Computed properties of Ag2Cu5 (R-3m)

This crystal was built from Ag2Cu5 (Immm) by relaxing it anew from a structure of space group R-3m.

Our DFT code relaxed the cell in r2SCAN, with our DFT code's soft PAW datasets, plane waves to 500 eV, Gaussian smearing of 0.1 eV. A copy was also relaxed with the hybrid HSE06 (our DFT code) and PBEsol (our DFT code).

Computing times, on virtual CPUs of a shared AMD EPYC server
Method | k-points | One run
r2SCAN (our DFT code) | 16×16×16 | 3.1 min on 2 CPUs
r2SCAN (VASP) | 16×16×16 | not given
PBEsol (our DFT code) | 16×16×16 | 1.7 min on 2 CPUs
r2SCAN+D4 (our DFT code) | 16×16×16 | 1.7 min on 2 CPUs
HSE06 (our DFT code) | 13×13×13 | 63 s on 16 CPUs
One run is the wall time to compute the 7-atom cell from scratch, at fixed geometry with those k-points, plus any analysis of its bands, orbitals and charges, which differs between methods.

HSE06 tends to make a metal's bands too wide and its moments too large, so a GGA is often nearer to measurement. The density of states is a broadened average over interpolated bands, and can be 20% or more from the value at the Fermi level itself. The k-mesh alone can make changes of about 3% in the density of states, so its trend here is hardly resolved.

data_Ag2Cu5
_symmetry_space_group_name_H-M 'R-3m'
_symmetry_Int_Tables_number 166
_cell_length_a 2.681
_cell_length_b 2.681
_cell_length_c 44.847
_cell_angle_alpha 90
_cell_angle_beta 90
_cell_angle_gamma 120
loop_
_atom_site_label
_atom_site_fract_x
_atom_site_fract_y
_atom_site_fract_z
Cu1 0 0 0
Cu2 0 0 0.2892
Cu3 0 0 0.4213
Ag1 0 0 0.1383

Property | Method and value
Formation energy (eV/atom) | r2SCAN gives 0.105, HSE06 gives 0.084, PBEsol gives 0.096
Volume per atom (Å³) | r2SCAN gives 13.30, HSE06 gives 13.84, PBEsol gives 13.04
Bulk modulus (GPa) | PBEsol gives 147
Density of states at E_F (states/eV per atom) | r2SCAN gives 0.28, HSE06 gives 0.23, PBEsol gives 0.29
Shear modulus (GPa) | PBEsol gives 45
Debye temperature from elasticity (K) | PBEsol gives 305

It has no band gap in r2SCAN. It has none in HSE06 either.

At 0 K, PBEsol finds no imaginary vibration at the zone centre. In r2SCAN another structure, of space group I4/mmm, lies 46 meV/atom lower.